Crystal record: CdZnGe2Sb4 (I-4)

This crystal was modelled from CdZnGe2As4 (I-4) by replacing As by Sb.

Structure relaxed by r2SCAN in our DFT code. Relaxed separately: the hybrid HSE06 (our DFT code), PBEsol (our DFT code) and the machine-learned potential PET-OMat-S.

Computing times, on virtual CPUs of a shared AMD EPYC server
Method | k-points | One run
r2SCAN (our DFT code) | 9×9×9 | 3.4 min on 2 CPUs
PBEsol (our DFT code) | 9×9×9 | 2.7 min on 1 CPU
r2SCANh (our DFT code) | 3×3×3 | 49 s on 2 CPUs
HSE06 (our DFT code) | 9×9×9 | 95 s on 16 CPUs
PET-OMat-S | n/a | under 1 s on 1 CPU
One run is the wall time to compute the 8-atom cell from scratch, at fixed geometry with those k-points, plus any analysis of its bands, orbitals and charges, which differs between methods. Semilocal runs correct the energies, forces and stresses of r2SCANh (our DFT code) for a coarse k-mesh, and a single run's time leaves them out.

Spin-orbit coupling is left out of the properties listed below, though the crystal holds Sb.

Property | r2SCAN | HSE06 | PBEsol | PET-OMat-S
Band gap (eV) | 0.00 | 0.24 | 0.00 | n/a
Formation energy (eV/atom) | −0.027 | −0.043 | 0.049 | 0.019
Volume per atom (Å³) | 30.01 | 30.08 | 29.51 | 31.22
Bulk modulus (GPa) | n/a | n/a | n/a | 41
Shear modulus (GPa) | n/a | n/a | n/a | 16
Debye temperature from elasticity (K) | n/a | n/a | n/a | 184
Highest TO phonon at Γ (cm⁻¹) | 221 | n/a | 218 | 207

It has no band gap in r2SCAN. Local-orbital LDA in the program CP2K disagrees on the Debye temperature from elasticity, giving 233 K.

At 0 K, r2SCAN finds no imaginary vibration at the zone centre.

The crystal is tetragonal (I-4). Its primitive cell in extended XYZ format, in Å:
8
Lattice="-3.1263 3.1263 6.1411 3.1263 -3.1263 6.1411 3.1263 3.1263 -6.1411" pbc="T T T"
Zn 3.126 0 3.071
Ge 0 0 6.141
Ge 0 3.126 3.071
Sb 4.624 1.613 1.587
Sb 1.613 1.628 -1.587
Sb -1.498 1.513 7.728
Sb 1.513 1.498 4.555
Cd 0 0 0

Zn has 4 Sb at 2.66 Å; Cd has 4 Sb at 2.79 Å; Ge has 4 Sb at 2.66 to 2.67 Å.